Relaxed structures: TaNbRu6

In TaNbRu6, every Nb atom was replaced by Ti, Hf or W. Each began in the structure of TaNbRu6, and the atoms and the lattice relaxed within its symmetry.

TaNbRu6 (P4/mmm), relaxed in AM05 (VASP):
{"group": "P4/mmm", "cell": {"a": 3.845, "c": 7.69}, "sites": [["Nb", "1b", 0, 0, 0.5], ["Ru", "1c", 0.5, 0.5, 0], ["Ru", "1d", 0.5, 0.5, 0.5], ["Ru", "4i", 0, 0.5, 0.2494], ["Ta", "1a", 0, 0, 0]]}

TaNbRu6 (P4/mmm), relaxed in BEEF-vdW (VASP):
{"group": "P4/mmm", "cell": {"a": 3.906, "c": 7.811}, "sites": [["Nb", "1b", 0, 0, 0.5], ["Ru", "1c", 0.5, 0.5, 0], ["Ru", "1d", 0.5, 0.5, 0.5], ["Ru", "4i", 0, 0.5, 0.2499], ["Ta", "1a", 0, 0, 0]]}

TaNbRu6 (P4/mmm), relaxed in r2SCAN+SOC (our DFT code):
{"group": "P4/mmm", "cell": {"a": 3.872, "c": 7.744}, "sites": [["Nb", "1b", 0, 0, 0.5], ["Ru", "1c", 0.5, 0.5, 0], ["Ru", "1d", 0.5, 0.5, 0.5], ["Ru", "4i", 0, 0.5, 0.2496], ["Ta", "1a", 0, 0, 0]]}

TaNbRu6 (P4/mmm), relaxed in HISS+SOC (our DFT code):
{"group": "P4/mmm", "cell": {"a": 3.838, "c": 7.676}, "sites": [["Nb", "1b", 0, 0, 0.5], ["Ru", "1c", 0.5, 0.5, 0], ["Ru", "1d", 0.5, 0.5, 0.5], ["Ru", "4i", 0, 0.5, 0.2501], ["Ta", "1a", 0, 0, 0]]}

TaNbRu6 (P4/mmm), relaxed in HSE06 (our DFT code):
{"group": "P4/mmm", "cell": {"a": 3.85, "c": 7.7}, "sites": [["Nb", "1b", 0, 0, 0.5], ["Ru", "1c", 0.5, 0.5, 0], ["Ru", "1d", 0.5, 0.5, 0.5], ["Ru", "4i", 0, 0.5, 0.2502], ["Ta", "1a", 0, 0, 0]]}

TaTiRu6 (P4/mmm), relaxed in PBEsol (our DFT code):
{"group": "P4/mmm", "cell": {"a": 3.836, "c": 7.642}, "sites": [["Ru", "1c", 0.5, 0.5, 0], ["Ru", "1d", 0.5, 0.5, 0.5], ["Ru", "4i", 0, 0.5, 0.2534], ["Ta", "1a", 0, 0, 0], ["Ti", "1b", 0, 0, 0.5]]}

TaTiRu6 (P4/mmm), relaxed in BEEF-vdW (VASP):
{"group": "P4/mmm", "cell": {"a": 3.889, "c": 7.747}, "sites": [["Ru", "1c", 0.5, 0.5, 0], ["Ru", "1d", 0.5, 0.5, 0.5], ["Ru", "4i", 0, 0.5, 0.2532], ["Ta", "1a", 0, 0, 0], ["Ti", "1b", 0, 0, 0.5]]}

TaTiRu6 (P4/mmm), relaxed in r2SCAN+SOC (our DFT code):
{"group": "P4/mmm", "cell": {"a": 3.854, "c": 7.68}, "sites": [["Ru", "1c", 0.5, 0.5, 0], ["Ru", "1d", 0.5, 0.5, 0.5], ["Ru", "4i", 0, 0.5, 0.2531], ["Ta", "1a", 0, 0, 0], ["Ti", "1b", 0, 0, 0.5]]}

TaTiRu6 (P4/mmm), relaxed in HISS+SOC (our DFT code):
{"group": "P4/mmm", "cell": {"a": 3.828, "c": 7.586}, "sites": [["Ru", "1c", 0.5, 0.5, 0], ["Ru", "1d", 0.5, 0.5, 0.5], ["Ru", "4i", 0, 0.5, 0.2545], ["Ta", "1a", 0, 0, 0], ["Ti", "1b", 0, 0, 0.5]]}

TaTiRu6 (P4/mmm), relaxed in HSE06 (our DFT code):
{"group": "P4/mmm", "cell": {"a": 3.837, "c": 7.624}, "sites": [["Ru", "1c", 0.5, 0.5, 0], ["Ru", "1d", 0.5, 0.5, 0.5], ["Ru", "4i", 0, 0.5, 0.2539], ["Ta", "1a", 0, 0, 0], ["Ti", "1b", 0, 0, 0.5]]}

TaHfRu6 (P4/mmm), relaxed in PBEsol (our DFT code):
{"group": "P4/mmm", "cell": {"a": 3.878, "c": 7.763}, "sites": [["Hf", "1b", 0, 0, 0.5], ["Ru", "1c", 0.5, 0.5, 0], ["Ru", "1d", 0.5, 0.5, 0.5], ["Ru", "4i", 0, 0.5, 0.2433], ["Ta", "1a", 0, 0, 0]]}

TaHfRu6 (P4/mmm), relaxed in BEEF-vdW (VASP):
{"group": "P4/mmm", "cell": {"a": 3.932, "c": 7.871}, "sites": [["Hf", "1b", 0, 0, 0.5], ["Ru", "1c", 0.5, 0.5, 0], ["Ru", "1d", 0.5, 0.5, 0.5], ["Ru", "4i", 0, 0.5, 0.2432], ["Ta", "1a", 0, 0, 0]]}

TaHfRu6 (P4/mmm), relaxed in r2SCAN+SOC (our DFT code):
{"group": "P4/mmm", "cell": {"a": 3.897, "c": 7.8}, "sites": [["Hf", "1b", 0, 0, 0.5], ["Ru", "1c", 0.5, 0.5, 0], ["Ru", "1d", 0.5, 0.5, 0.5], ["Ru", "4i", 0, 0.5, 0.2428], ["Ta", "1a", 0, 0, 0]]}

TaHfRu6 (P4/mmm), relaxed in HISS+SOC (our DFT code):
{"group": "P4/mmm", "cell": {"a": 3.874, "c": 7.724}, "sites": [["Hf", "1b", 0, 0, 0.5], ["Ru", "1c", 0.5, 0.5, 0], ["Ru", "1d", 0.5, 0.5, 0.5], ["Ru", "4i", 0, 0.5, 0.2415], ["Ta", "1a", 0, 0, 0]]}

TaHfRu6 (P4/mmm), relaxed in HSE06 (our DFT code):
{"group": "P4/mmm", "cell": {"a": 3.882, "c": 7.76}, "sites": [["Hf", "1b", 0, 0, 0.5], ["Ru", "1c", 0.5, 0.5, 0], ["Ru", "1d", 0.5, 0.5, 0.5], ["Ru", "4i", 0, 0.5, 0.2421], ["Ta", "1a", 0, 0, 0]]}

TaWRu6 (P4/mmm), relaxed in AM05 (VASP):
{"group": "P4/mmm", "cell": {"a": 3.821, "c": 7.65}, "sites": [["Ru", "1c", 0.5, 0.5, 0], ["Ru", "1d", 0.5, 0.5, 0.5], ["Ru", "4i", 0, 0.5, 0.2562], ["Ta", "1a", 0, 0, 0], ["W", "1b", 0, 0, 0.5]]}

TaWRu6 (P4/mmm), relaxed in BEEF-vdW (VASP):
{"group": "P4/mmm", "cell": {"a": 3.886, "c": 7.782}, "sites": [["Ru", "1c", 0.5, 0.5, 0], ["Ru", "1d", 0.5, 0.5, 0.5], ["Ru", "4i", 0, 0.5, 0.2556], ["Ta", "1a", 0, 0, 0], ["W", "1b", 0, 0, 0.5]]}

TaWRu6 (P4/mmm), relaxed in HISS+SOC (our DFT code):
{"group": "P4/mmm", "cell": {"a": 3.819, "c": 7.654}, "sites": [["Ru", "1c", 0.5, 0.5, 0], ["Ru", "1d", 0.5, 0.5, 0.5], ["Ru", "4i", 0, 0.5, 0.2573], ["Ta", "1a", 0, 0, 0], ["W", "1b", 0, 0, 0.5]]}

TaWRu6 (P4/mmm), relaxed in HSE06 (our DFT code):
{"group": "P4/mmm", "cell": {"a": 3.831, "c": 7.675}, "sites": [["Ru", "1c", 0.5, 0.5, 0], ["Ru", "1d", 0.5, 0.5, 0.5], ["Ru", "4i", 0, 0.5, 0.2566], ["Ta", "1a", 0, 0, 0], ["W", "1b", 0, 0, 0.5]]}
